Relaxed structures: Ta2NbN3

Biaxial strain was applied to Ta2NbN3 in the (0001) plane. Positive strain is tensile. The atoms and the rest of the lattice relaxed, so that the only stress is the imposed one.

Ta2NbN3 (R32), relaxed in r2SCAN (VASP):
{"group": "R32", "cell": {"a": 5.1, "c": 8.653}, "sites": [["N", "9d", 0, 0.6696, 0], ["Nb", "3b", 0, 0, 0.5], ["Ta", "6c", 0, 0, 0.1672]]}

Ta2NbN3 (R32), relaxed in PBEsol (VASP):
{"group": "R32", "cell": {"a": 5.073, "c": 8.603}, "sites": [["N", "9d", 0, 0.6693, 0], ["Nb", "3b", 0, 0, 0.5], ["Ta", "6c", 0, 0, 0.1672]]}

Ta2NbN3 (R32), relaxed in AM05 (Quantum ESPRESSO):
{"group": "R32", "cell": {"a": 5.067, "c": 8.595}, "sites": [["N", "9d", 0, 0.6694, 0], ["Nb", "3b", 0, 0, 0.5], ["Ta", "6c", 0, 0, 0.1672]]}

Ta2NbN3 (R32), +1.2% biaxial strain in the (0001) plane, relaxed in r2SCAN (VASP):
{"group": "R32", "cell": {"a": 5.162, "c": 8.619}, "sites": [["N", "9d", 0, 0.6699, 0], ["Nb", "3b", 0, 0, 0.5], ["Ta", "6c", 0, 0, 0.1672]]}

Ta2NbN3 (R32), +1.2% biaxial strain in the (0001) plane, relaxed in PBEsol (VASP):
{"group": "R32", "cell": {"a": 5.134, "c": 8.566}, "sites": [["N", "9d", 0, 0.6695, 0], ["Nb", "3b", 0, 0, 0.5], ["Ta", "6c", 0, 0, 0.1672]]}

Ta2NbN3 (R32), +2.4% biaxial strain in the (0001) plane, relaxed in r2SCAN (VASP):
{"group": "R32", "cell": {"a": 5.223, "c": 8.587}, "sites": [["N", "9d", 0, 0.6701, 0], ["Nb", "3b", 0, 0, 0.5], ["Ta", "6c", 0, 0, 0.1672]]}

Ta2NbN3 (R32), +2.4% biaxial strain in the (0001) plane, relaxed in PBEsol (VASP):
{"group": "R32", "cell": {"a": 5.195, "c": 8.533}, "sites": [["N", "9d", 0, 0.6697, 0], ["Nb", "3b", 0, 0, 0.5], ["Ta", "6c", 0, 0, 0.1672]]}

Ta2NbN3 (R32), +3.6% biaxial strain in the (0001) plane, relaxed in r2SCAN (VASP):
{"group": "R32", "cell": {"a": 5.284, "c": 8.557}, "sites": [["N", "9d", 0, 0.6704, 0], ["Nb", "3b", 0, 0, 0.5], ["Ta", "6c", 0, 0, 0.1672]]}

Ta2NbN3 (R32), +3.6% biaxial strain in the (0001) plane, relaxed in PBEsol (VASP):
{"group": "R32", "cell": {"a": 5.255, "c": 8.502}, "sites": [["N", "9d", 0, 0.67, 0], ["Nb", "3b", 0, 0, 0.5], ["Ta", "6c", 0, 0, 0.1672]]}

Ta2NbN3 (R32), +3.6% biaxial strain in the (0001) plane, relaxed in AM05 (Quantum ESPRESSO):
{"group": "R32", "cell": {"a": 5.25, "c": 8.495}, "sites": [["N", "9d", 0, 0.6701, 0], ["Nb", "3b", 0, 0, 0.5], ["Ta", "6c", 0, 0, 0.1672]]}

Ta2NbN3 (R32), +3.6% biaxial strain in the (0001) plane, other dimensions held, relaxed in r2SCAN (VASP):
{"group": "R32", "cell": {"a": 5.284, "c": 8.653}, "sites": [["N", "9d", 0, 0.6704, 0], ["Nb", "3b", 0, 0, 0.5], ["Ta", "6c", 0, 0, 0.1671]]}

Ta2NbN3 (R32), +3.6% biaxial strain in the (0001) plane, other dimensions held, relaxed in PBEsol (VASP):
{"group": "R32", "cell": {"a": 5.255, "c": 8.603}, "sites": [["N", "9d", 0, 0.67, 0], ["Nb", "3b", 0, 0, 0.5], ["Ta", "6c", 0, 0, 0.1672]]}
